Crystal record: LiZnP (P63mc)

The starting structure is a calculated one from the Alexandria database (agm002158660).

Method
r2SCAN: meta-GGA DFT (VASP), gave the structure
HSE06: hybrid DFT (VASP), at the r2SCAN geometry

Computing times, on virtual CPUs of a shared Intel Xeon server
Method | k-points | One run
r2SCAN (VASP) | 10×10×5 | 3 min on 1 CPU
revTPSS (VASP) | 10×10×5 | 4.5 min on 1 CPU
B3LYP (VASP) | 6×6×3 | 5.2 min on 4 CPUs
HSE06 (VASP) | 6×6×3 | 7.9 min on 4 CPUs
One run is the wall time to compute the 6-atom cell from scratch, at fixed geometry with those k-points, plus any analysis of its bands, orbitals and charges, which differs between methods.

The formation energy's elemental references include orthorhombic P. A mobility here is the drift mobility that phonons alone allow, with no impurities, defects or alloy disorder; a Hall mobility can be 0.6 to 2 times that. It is from the Boltzmann equation at the r2SCAN geometry, with bands fitted to a separate HSE06 run and spin–orbit coupling added. The phonons and couplings are PBEsol's, as the program for them takes no meta-GGA. The phonons are adjusted to match the speeds of sound and zone-centre vibrations of r2SCAN (VASP), and PBEsol's permittivity is lowered by a rule tuned to measured ones. In tests with r2SCAN the mobility was 0.7 to 1.2 times the highest measured one for the purest crystals (Si, Ge, GaAs and InP). Across 33 crystals this ratio was typically 1.3, as it was with PBEsol, and between 0.8 and 5 in four cases out of five. A change of under about 10% can be numerical. For electrons, two kinds of valley lie so close in energy that HSE06's usual error could change the mobility greatly.

Structure
The crystal is hexagonal (P63mc). Its primitive cell in fractional coordinates:
a, b, c = 3.993, 3.993, 6.49 Å; α, β, γ = 90°, 90°, 120°
Li 0 0 0.0006
Li 0 0 0.5006
P 0.3333 0.6667 0.835
P 0.6667 0.3333 0.335
Zn 0.3333 0.6667 0.2181
Zn 0.6667 0.3333 0.7181

Stability
At 0 K, PBEsol in the program VASP finds no imaginary vibration at the zone centre.

Properties
Property | Method and value
Band gap (eV) | r2SCAN gives 1.66, HSE06 gives 2.00
Formation energy (eV/atom) | r2SCAN gives −0.625
Volume per atom (Å³) | r2SCAN gives 14.93
Electron mobility at 300 K (mean over directions), in cm²/(V s) | r2SCAN gives 131

In r2SCAN the gap is direct; the valence edge is mainly P p; the conduction edge is mainly Zn s and P s. LDA in the program GPAW disagrees on the band gap, giving 1.11 eV. PBEsol in the program Quantum ESPRESSO disagrees on the band gap, giving 1.11 eV.

Experiment
A sample of this composition has been made, with a cell that fits F-43m (quoted by Kandpal et al., 2005).